Computed properties of SrCaRu2Ge2 (P4mm)

The starting structure is a calculated one from the Open Quantum Materials Database.

We optimised the atoms and lattice with plane-wave r2SCAN in our DFT code, keeping the symmetry. For comparison we relaxed it with PBEsol (our DFT code).

Computing times, on virtual CPUs of a shared AMD EPYC server
Method | k-points | One run
r2SCAN (our DFT code) | 8×8×5 | 54 s on 1 CPU
PBEsol (our DFT code) | 8×8×5 | 27 s on 1 CPU
LAK (VASP) | 8×8×5 | not given
HSE06 (our DFT code) | 7×7×4 | 66 s on 4 CPUs
PBEsol+DMFT (w2dynamics) | 8×8×6 | not given
One run is the wall time to compute the 6-atom cell from scratch, at fixed geometry with those k-points, plus any analysis of its bands, orbitals and charges, which differs between methods. DMFT's k-points and times are for primitive cells, which can have fewer atoms, and one run covers its bands and all the iterations of its loop.

The plasma energy is the unscreened one, from the bands' slopes on the Fermi surface, which was sampled on a fine grid of its own, and not on the k-mesh. It is not the plasmon's energy, which is shifted by transitions between bands. Among metals that have been measured, Drude fits to optical data mostly come within 10% of such values for simple and noble metals. They are up to about 40% lower for transition metals and their compounds, and lower still for strongly correlated ones. The mean over directions is a root mean square, and can be far from the value in any one direction: here the values in the basal plane and along c differ by a factor of up to 2.4. The product ρλ of resistivity and mean free path follows from the Fermi surface alone, which was sampled on a fine grid of its own, and not on the k-mesh. It assumes one mean free path λ for all electrons, and gives neither ρ nor λ by itself. The smaller it is, the less resistivity a thin film's or wire's surfaces add. As a guide to real films it is rough: among metals that have been measured, fits to resistivity against thickness match it for some, and are larger for most, at times tenfold. The mean over directions is a harmonic one, and can be far from the value in any one direction: here the values in the basal plane and along c differ by a factor of up to 4.0.

data_SrCaRu2Ge2
_symmetry_space_group_name_H-M 'P4mm'
_symmetry_Int_Tables_number 99
_cell_length_a 4.351
_cell_length_b 4.351
_cell_length_c 6.961
_cell_angle_alpha 90
_cell_angle_beta 90
_cell_angle_gamma 90
loop_
_atom_site_label
_atom_site_fract_x
_atom_site_fract_y
_atom_site_fract_z
Ca1 0.5 0.5 0.3736
Ge1 0 0 0.4974
Ge2 0.5 0.5 0.8417
Sr1 0 0 0.9961
Ru1 0 0.5 0.667

Formation energy (eV/atom): r2SCAN gives −0.563, PBEsol gives −0.513
Volume per atom (Å³): r2SCAN gives 21.97, PBEsol gives 21.46
Drude plasma energy (mean over directions), in eV: r2SCAN gives 1.72, PBEsol gives 1.71
Resistivity times mean free path, ρλ (mean over directions), in 10⁻¹⁶ Ω m²: r2SCAN gives 51.2, PBEsol gives 48.5

It has no band gap in r2SCAN. It has none in HSE06 either. MS0 in the program VASP has no result, as its relaxation didn't settle in 14 steps. Dynamical mean-field theory (PBEsol+DMFT in w2dynamics; U = 4.7 eV and J = 0.62 eV on Ru d) describes the paramagnet at 600 K. Such results depend on U and J. The paramagnet is a Fermi liquid. It has a mass enhancement of 1.1 and no large unscreened d moment.

At 0 K, r2SCAN finds no imaginary vibration in a supercell of 108 atoms.